Relaxed structures: In3GaSe4

In In3GaSe4, every Se atom was replaced by S or Te. Each began in the structure of In3GaSe4, and the atoms and the lattice relaxed within its symmetry.

In3GaS4 (P3m1), held on the lattice of In3GaSe4, relaxed in PBE+D3(BJ) (VASP):
{"group": "P3m1", "cell": {"a": 3.963, "c": 16.595}, "sites": [["Ga", "1b", "1/3", "2/3", 0.1666], ["In", "1b", "1/3", "2/3", 0.3266], ["In", "1c", "2/3", "1/3", 0.6651], ["In", "1c", "2/3", "1/3", 0.8352], ["S", "1b", "1/3", "2/3", 0.596], ["S", "1b", "1/3", "2/3", 0.9045], ["S", "1c", "2/3", "1/3", 0.1105], ["S", "1c", "2/3", "1/3", 0.3955]]}
